Crystal record: LiAlGeO4 (I-4)

LiAlGeO4 was derived from LiBGeO4 (I-4) by replacing B by Al.

How was it computed?
The geometry is from PBEsol (VASP, 520 eV cutoff) under symmetry constraints. Single-point runs followed with the hybrid HSE06@PBE (GPAW). Values from the machine-learned potential PET-MAD-S 1.6 follow a separate relaxation.

Computing times, on virtual CPUs of a shared Intel Xeon server
Method | k-points | One run
PBEsol (VASP) | 8×8×8 | not given
r2SCAN (VASP) | 8×8×8 | not given
HSE06@PBE (GPAW) | 5×5×5 | 8.5 min on 2 CPUs
PET-MAD-S 1.6 | n/a | under 1 s on 1 CPU
One run is the wall time to compute the 7-atom cell from scratch, at fixed geometry with those k-points, plus any analysis of its bands, orbitals and charges, which differs between methods.

For the thermal conductivity, force constants were fitted to randomly displaced supercells, with k-meshes of their own, for the phonons' Boltzmann equation with three-phonon, four-phonon and isotope scattering. The crystal is perfect, ordered and at its 0 K volume, and conduction by electrons is left out. With PBEsol, half of 51 measured crystals came within a fifth and nine in ten within a factor of 1.7, not counting the softest and most anharmonic, for which no value is given. A learned potential lacks long-range dipole forces, and is typically 10 to 25% from DFT.

Where are the atoms?
The crystal is tetragonal, I-4 (No. 82), with a = 4.572 Å, c = 8.170 Å. Its sites are Li 2b (0, 0, 1/2); Al 2d (1/2, 0, 1/4); O 8g (0.259, 0.190, 0.119); Ge 2a (0, 0, 0).

What does the calculation predict?
Property | Method and value
Band gap (eV) | PBEsol gives 3.98, HSE06@PBE gives 5.92
Formation energy (eV/atom) | PBEsol gives −2.327
Volume per atom (Å³) | PBEsol gives 12.20, PET-MAD-S 1.6 gives 12.11
Mean lattice thermal conductivity at 300 K (W/(m K)) | PBEsol gives 10.9, PET-MAD-S 1.6 gives 12.0
Mean static permittivity | PBEsol gives 5.9
Bulk modulus (GPa) | PBEsol gives 60, PET-MAD-S 1.6 gives 64

In PBEsol the gap is indirect; the valence edge is mainly O p.

What is known of its stability?
At 0 K, PBEsol finds no imaginary vibration at the zone centre.